Orthorhombic TaWMo2Se8 from first principles

The starting structure is that of MoSe2 (P6_3/mmc), with 1/4 of the Mo replaced by Ta and 1/4 of the Mo replaced by W in one ordered arrangement.

Method
We optimised the atoms and lattice with plane-wave PBE+D3(BJ) in VASP, keeping the symmetry.

Computing times, on virtual CPUs of a shared server
Method | k-points | One run
PBE+D3(BJ) (VASP) | 10×3×6 | 3.5 min on 4 CPUs
One run is the wall time to compute the 12-atom cell from scratch, at fixed geometry with those k-points, plus any analysis of its bands, orbitals and charges, which differs between methods.

The density of states is a broadened average over interpolated bands, and can be 20% or more from the value at the Fermi level itself. The orbitals' densities at the program's own Fermi level add up to more than the PBE+D3(BJ) density of states. Two such values in three are over 10% too low, and some by half. The k-mesh alone can make changes of about 3% in the density of states, so its trend here is hardly resolved.

Structure
{"space_group": "Pmm2 (No. 25)", "abc_angstrom": [3.318, 12.623, 5.754], "angles": [90, 90, 90], "sites": [["Se", "2h", 0.5, 0.1327, 0.8299], ["Se", "2g", 0, 0.3681, 0.6666], ["Se", "2g", 0, 0.1346, 0.3369], ["Se", "2h", 0.5, 0.3682, 0.1663], ["Mo", "1a", 0, 0, 0.6663], ["Mo", "1d", 0.5, 0.5, 0.8322], ["Ta", "1c", 0.5, 0, 0.1681], ["W", "1b", 0, 0.5, 0.3342]]}

Properties
Property | PBE+D3(BJ)
Formation energy (eV/atom) | −0.673
Volume per atom (Å³) | 20.08
Density of states within 0.4 eV of E_F (states/eV per atom) | 0.27

It has no band gap in PBE+D3(BJ), and the states at the Fermi level are mainly Mo d, Se p and Ta d.